Relaxed structures: BaPtP2

In BaPtP2, one Pt atom in 8 was replaced by Ni, Cu or Pd. All runs used one cell of 32 atoms, in which the atoms and the lattice relaxed.

BaPtP2 (P2/m), relaxed in PBEsol:
{"group": "P2/m", "cell": {"a": 4.507, "b": 3.918, "c": 5.192, "beta": 98.57}, "sites": [["Ba", "1a", 0, 0, 0], ["P", "2n", 0.2388, 0.5, 0.6038], ["Pt", "1g", 0.5, 0, 0.5]]}

BaPtP2 (P2/m), relaxed in HSE06:
{"group": "P2/m", "cell": {"a": 4.587, "b": 3.906, "c": 5.257, "beta": 98.11}, "sites": [["Ba", "1a", 0, 0, 0], ["P", "2n", 0.2342, 0.5, 0.5976], ["Pt", "1g", 0.5, 0, 0.5]]}

Ni substituting for Pt in BaPtP2 (P2/m), 1 in 8, relaxed in r2SCAN:
{"group": "C2/m", "cell": {"a": 10.556, "b": 15.6, "c": 9.78, "beta": 113.08}, "sites": [["Ba", "4i", 0.1218, 0, 0.7454], ["Ba", "4i", 0.1249, 0.5, 0.7592], ["Ba", "8j", 0.1272, 0.248, 0.7519], ["Ni", "2b", 0, 0.5, 0], ["P", "8j", 0.1116, 0.381, 0.1245], ["P", "8j", 0.117, 0.1259, 0.13], ["P", "8j", 0.1329, 0.3753, 0.365], ["P", "8j", 0.1362, 0.1249, 0.3673], ["Pt", "2a", 0, 0, 0], ["Pt", "4f", 0.25, 0.25, 0.5], ["Pt", "4g", 0, 0.2523, 0], ["Pt", "4i", 0.247, 0.5, 0.5007]]}

Ni substituting for Pt in BaPtP2 (P2/m), 1 in 8, relaxed in PBEsol:
{"group": "C2/m", "cell": {"a": 10.371, "b": 15.588, "c": 9.632, "beta": 113.15}, "sites": [["Ba", "4i", 0.1218, 0, 0.7454], ["Ba", "4i", 0.1244, 0.5, 0.7599], ["Ba", "8j", 0.1269, 0.2478, 0.7519], ["Ni", "2b", 0, 0.5, 0], ["P", "8j", 0.1135, 0.3812, 0.1222], ["P", "8j", 0.119, 0.126, 0.1279], ["P", "8j", 0.1319, 0.3752, 0.3656], ["P", "8j", 0.1357, 0.1248, 0.368], ["Pt", "2a", 0, 0, 0], ["Pt", "4f", 0.25, 0.25, 0.5], ["Pt", "4g", 0, 0.2523, 0], ["Pt", "4i", 0.2464, 0.5, 0.5008]]}

Ni substituting for Pt in BaPtP2 (P2/m), 1 in 8, relaxed in HSE06:
{"group": "C2/m", "cell": {"a": 10.498, "b": 15.543, "c": 9.852, "beta": 113.37}, "sites": [["Ba", "4i", 0.1214, 0, 0.7452], ["Ba", "4i", 0.1249, 0.5, 0.7583], ["Ba", "8j", 0.1274, 0.2482, 0.7518], ["Ni", "2b", 0, 0.5, 0], ["P", "8j", 0.1109, 0.3806, 0.1272], ["P", "8j", 0.1157, 0.1259, 0.1314], ["P", "8j", 0.1335, 0.3753, 0.3648], ["P", "8j", 0.1364, 0.125, 0.3667], ["Pt", "2a", 0, 0, 0], ["Pt", "4f", 0.25, 0.25, 0.5], ["Pt", "4g", 0, 0.2524, 0], ["Pt", "4i", 0.2474, 0.5, 0.5008]]}

Cu substituting for Pt in BaPtP2 (P2/m), 1 in 8, relaxed in r2SCAN:
{"group": "C2/m", "cell": {"a": 10.469, "b": 15.669, "c": 9.94, "beta": 112.92}, "sites": [["Ba", "4i", 0.1241, 0.5, 0.7513], ["Ba", "4i", 0.1251, 0, 0.7467], ["Ba", "8j", 0.1264, 0.2495, 0.7503], ["Cu", "2b", 0, 0.5, 0], ["P", "8j", 0.1062, 0.377, 0.1351], ["P", "8j", 0.114, 0.1253, 0.1322], ["P", "8j", 0.1339, 0.1253, 0.3673], ["P", "8j", 0.1344, 0.3752, 0.3719], ["Pt", "2a", 0, 0, 0], ["Pt", "4f", 0.25, 0.25, 0.5], ["Pt", "4g", 0, 0.2501, 0], ["Pt", "4i", 0.2495, 0, 0.4964]]}

Cu substituting for Pt in BaPtP2 (P2/m), 1 in 8, relaxed in PBEsol:
{"group": "C2/m", "cell": {"a": 10.291, "b": 15.646, "c": 9.788, "beta": 113.0}, "sites": [["Ba", "4i", 0.1247, 0.5, 0.7522], ["Ba", "4i", 0.1248, 0, 0.7466], ["Ba", "8j", 0.1264, 0.2493, 0.7504], ["Cu", "2b", 0, 0.5, 0], ["P", "8j", 0.1076, 0.3773, 0.1336], ["P", "8j", 0.1151, 0.1254, 0.1311], ["P", "8j", 0.1322, 0.3752, 0.3731], ["P", "8j", 0.1327, 0.1252, 0.3689], ["Pt", "2a", 0, 0, 0], ["Pt", "4f", 0.25, 0.25, 0.5], ["Pt", "4g", 0, 0.2506, 0], ["Pt", "4i", 0.2499, 0.5, 0.5035]]}

Cu substituting for Pt in BaPtP2 (P2/m), 1 in 8, relaxed in HSE06:
{"group": "C2/m", "cell": {"a": 10.432, "b": 15.655, "c": 9.975, "beta": 113.39}, "sites": [["Ba", "4i", 0.1235, 0.5, 0.7509], ["Ba", "4i", 0.1263, 0, 0.7472], ["Ba", "8j", 0.1262, 0.2499, 0.7499], ["Cu", "2b", 0, 0.5, 0], ["P", "8j", 0.1057, 0.3758, 0.1368], ["P", "8j", 0.1132, 0.125, 0.1335], ["P", "8j", 0.1336, 0.1252, 0.3672], ["P", "8j", 0.1346, 0.375, 0.3723], ["Pt", "2a", 0, 0, 0], ["Pt", "4f", 0.25, 0.25, 0.5], ["Pt", "4g", 0, 0.2495, 0], ["Pt", "4i", 0.2493, 0, 0.4965]]}

Pd substituting for Pt in BaPtP2 (P2/m), 1 in 8, relaxed in r2SCAN:
{"group": "C2/m", "cell": {"a": 10.556, "b": 15.711, "c": 9.83, "beta": 113.18}, "sites": [["Ba", "4i", 0.124, 0.5, 0.7513], ["Ba", "4i", 0.1244, 0, 0.7493], ["Ba", "8j", 0.1245, 0.2501, 0.75], ["P", "8j", 0.117, 0.3743, 0.1302], ["P", "8j", 0.1173, 0.1246, 0.1315], ["P", "8j", 0.135, 0.3748, 0.3664], ["P", "8j", 0.1354, 0.1248, 0.368], ["Pd", "2b", 0, 0.5, 0], ["Pt", "2a", 0, 0, 0], ["Pt", "4f", 0.25, 0.25, 0.5], ["Pt", "4g", 0, 0.249, 0], ["Pt", "4i", 0.2491, 0.5, 0.4993]]}

Pd substituting for Pt in BaPtP2 (P2/m), 1 in 8, relaxed in PBEsol:
{"group": "C2/m", "cell": {"a": 10.373, "b": 15.698, "c": 9.687, "beta": 113.31}, "sites": [["Ba", "4i", 0.1241, 0.5, 0.7512], ["Ba", "4i", 0.1243, 0, 0.7493], ["Ba", "8j", 0.1246, 0.25, 0.75], ["P", "8j", 0.118, 0.3746, 0.1282], ["P", "8j", 0.1187, 0.1246, 0.13], ["P", "8j", 0.1337, 0.3749, 0.3674], ["P", "8j", 0.1341, 0.1248, 0.3692], ["Pd", "2b", 0, 0.5, 0], ["Pt", "2a", 0, 0, 0], ["Pt", "4f", 0.25, 0.25, 0.5], ["Pt", "4g", 0, 0.249, 0], ["Pt", "4i", 0.2491, 0.5, 0.4993]]}

Pd substituting for Pt in BaPtP2 (P2/m), 1 in 8, relaxed in HSE06:
{"group": "C2/m", "cell": {"a": 10.507, "b": 15.655, "c": 9.889, "beta": 113.58}, "sites": [["Ba", "4i", 0.124, 0.5, 0.7509], ["Ba", "4i", 0.1243, 0, 0.7494], ["Ba", "8j", 0.1245, 0.2501, 0.7501], ["P", "8j", 0.1164, 0.3744, 0.1312], ["P", "8j", 0.1167, 0.1247, 0.1324], ["P", "8j", 0.1357, 0.3748, 0.3655], ["P", "8j", 0.1361, 0.1248, 0.367], ["Pd", "2b", 0, 0.5, 0], ["Pt", "2a", 0, 0, 0], ["Pt", "4f", 0.25, 0.25, 0.5], ["Pt", "4g", 0, 0.2491, 0], ["Pt", "4i", 0.2492, 0.5, 0.4993]]}
